Relaxed structures: TiTaRu3Al3

In TiTaRu3Al3, every Ta atom was replaced by Nb or W. Each began in the structure of TiTaRu3Al3, and the atoms and the lattice relaxed within its symmetry.

TiTaRu3Al3 (Pmm2), unstable to distortion according to a learned potential, relaxed in PBEsol (VASP):
{"group": "Pmm2", "cell": {"a": 3.171, "b": 4.254, "c": 8.657}, "sites": [["Al", "1b", 0, 0.5, 0.2422], ["Al", "1b", 0, 0.5, 0.7494], ["Al", "1c", 0.5, 0, 0.7475], ["Ru", "1a", 0, 0, 0.5238], ["Ru", "1c", 0.5, 0, 0.2444], ["Ru", "1d", 0.5, 0.5, 0.9827], ["Ta", "1a", 0, 0, 0.0148], ["Ti", "1d", 0.5, 0.5, 0.4952]]}

TiTaRu3Al3 (Pmm2), unstable to distortion according to a learned potential, relaxed in OFR2 (VASP):
{"group": "Pmm2", "cell": {"a": 3.172, "b": 4.258, "c": 8.671}, "sites": [["Al", "1b", 0, 0.5, 0.2416], ["Al", "1b", 0, 0.5, 0.75], ["Al", "1c", 0.5, 0, 0.7476], ["Ru", "1a", 0, 0, 0.5248], ["Ru", "1c", 0.5, 0, 0.2436], ["Ru", "1d", 0.5, 0.5, 0.9827], ["Ta", "1a", 0, 0, 0.0145], ["Ti", "1d", 0.5, 0.5, 0.4952]]}

TiNbRu3Al3 (Pmm2), unstable to distortion according to a learned potential, relaxed in PBEsol (VASP):
{"group": "Pmm2", "cell": {"a": 3.161, "b": 4.254, "c": 8.662}, "sites": [["Al", "1b", 0, 0.5, 0.2412], ["Al", "1b", 0, 0.5, 0.7497], ["Al", "1c", 0.5, 0, 0.7483], ["Nb", "1a", 0, 0, 0.014], ["Ru", "1a", 0, 0, 0.5231], ["Ru", "1c", 0.5, 0, 0.2458], ["Ru", "1d", 0.5, 0.5, 0.9828], ["Ti", "1d", 0.5, 0.5, 0.4951]]}

TiNbRu3Al3 (Pmm2), unstable to distortion according to a learned potential, relaxed in OFR2 (VASP):
{"group": "Pmm2", "cell": {"a": 3.164, "b": 4.258, "c": 8.675}, "sites": [["Al", "1b", 0, 0.5, 0.241], ["Al", "1b", 0, 0.5, 0.7503], ["Al", "1c", 0.5, 0, 0.7481], ["Nb", "1a", 0, 0, 0.0139], ["Ru", "1a", 0, 0, 0.5239], ["Ru", "1c", 0.5, 0, 0.2449], ["Ru", "1d", 0.5, 0.5, 0.9827], ["Ti", "1d", 0.5, 0.5, 0.4952]]}
